Relaxed structures: WN

In WN, every N atom was replaced by C, P or As. Each began in the structure of WN, and the atoms and the lattice relaxed within its symmetry.

WN (P63mc), relaxed in r2SCAN (VASP):
{"group": "P6_3mc", "cell": {"a": 2.892, "c": 6.443}, "sites": [["N", "2b", "1/3", "2/3", 0.0325], ["W", "2b", "1/3", "2/3", 0.3425]]}

WC (P63mc), relaxed in PBEsol (VASP):
{"group": "P6_3mc", "cell": {"a": 3.092, "c": 5.984}, "sites": [["C", "2b", "1/3", "2/3", 0.0226], ["W", "2b", "1/3", "2/3", 0.3524]]}

WC (P63mc), relaxed in WC (Quantum ESPRESSO):
{"group": "P6_3mc", "cell": {"a": 3.098, "c": 5.991}, "sites": [["C", "2b", "1/3", "2/3", 0.0225], ["W", "2b", "1/3", "2/3", 0.3525]]}

WP (P63mc), relaxed in PBEsol (VASP):
{"group": "P6_3mc", "cell": {"a": 2.998, "c": 8.148}, "sites": [["P", "2b", "1/3", "2/3", 0.0386], ["W", "2b", "1/3", "2/3", 0.3364]]}

WP (P63mc), relaxed in WC (Quantum ESPRESSO):
{"group": "P6_3mc", "cell": {"a": 3.008, "c": 8.153}, "sites": [["P", "2b", "1/3", "2/3", 0.0385], ["W", "2b", "1/3", "2/3", 0.3365]]}

WAs (P63mc), relaxed in PBEsol (VASP):
{"group": "P6_3mc", "cell": {"a": 2.97, "c": 8.838}, "sites": [["As", "2b", "1/3", "2/3", 0.044], ["W", "2b", "1/3", "2/3", 0.331]]}

WAs (P63mc), relaxed in WC (Quantum ESPRESSO):
{"group": "P6_3mc", "cell": {"a": 2.979, "c": 8.856}, "sites": [["As", "2b", "1/3", "2/3", 0.0439], ["W", "2b", "1/3", "2/3", 0.3311]]}

WAs (P63mc), relaxed in r2SCAN (VASP):
{"group": "P6_3mc", "cell": {"a": 3.04, "c": 8.673}, "sites": [["As", "2b", "1/3", "2/3", 0.0411], ["W", "2b", "1/3", "2/3", 0.3339]]}

WC (P63mc), held on the lattice of WN, relaxed in PBEsol (VASP):
{"group": "P6_3mc", "cell": {"a": 2.889, "c": 6.416}, "sites": [["C", "2b", "1/3", "2/3", 0.0318], ["W", "2b", "1/3", "2/3", 0.3432]]}

WC (P63mc), held on the lattice of WN, relaxed in WC (Quantum ESPRESSO):
{"group": "P6_3mc", "cell": {"a": 2.894, "c": 6.427}, "sites": [["C", "2b", "1/3", "2/3", 0.0319], ["W", "2b", "1/3", "2/3", 0.3431]]}
